Computed properties of TiCoNi2Al2 (P3m1)

The starting structure is that of NiAl (Pm-3m), with 1/3 of the Ni replaced by Co and 1/3 of the Al replaced by Ti in one ordered arrangement.

PBE: plane-wave DFT (Quantum ESPRESSO), gave the structure
SevenNet-0: machine-learned potential, relaxed for itself

Computing times, on virtual CPUs of a shared server
Method | k-points | One run
PBE (Quantum ESPRESSO) | 11×11×8 | 4.8 min on 8 CPUs
SevenNet-0 | n/a | under 1 s on 1 CPU
One run is the wall time to compute the 6-atom cell from scratch, at fixed geometry with those k-points, plus any analysis of its bands, orbitals and charges, which differs between methods.

The density of states is a broadened average over interpolated bands, and can be 20% or more from the value at the Fermi level itself. The properties listed below are for a state with no moment on Co or Ni.

The crystal is trigonal (P3m1). Its primitive cell in POSCAR format:
TiCoNi2Al2
1.0
4.1099 0 0
-2.0549 3.5593 0
0 0 5.1012
Al Ti Co Ni
2 1 1 2
Direct
0.3333 0.6667 0.1718
0 0 0.4961
0.6667 0.3333 0.8283
0.3333 0.6667 0.6747
0 0 0.9937
0.6667 0.3333 0.3355

Property | Method and value
Formation energy (eV/atom) | PBE gives −0.582, SevenNet-0 gives −0.659
Volume per atom (Å³) | PBE gives 12.44, SevenNet-0 gives 12.24
Bulk modulus (GPa) | SevenNet-0 gives 175
Density of states at E_F (states/eV per atom) | PBE gives 0.80

It has no band gap in PBE, and the states at the Fermi level are mainly Ni d and Co d. The force field EAM disagrees on the volume per atom, giving 13.70 Å³.

At 0 K, SevenNet-0 finds no imaginary vibration in a supercell of 48 atoms.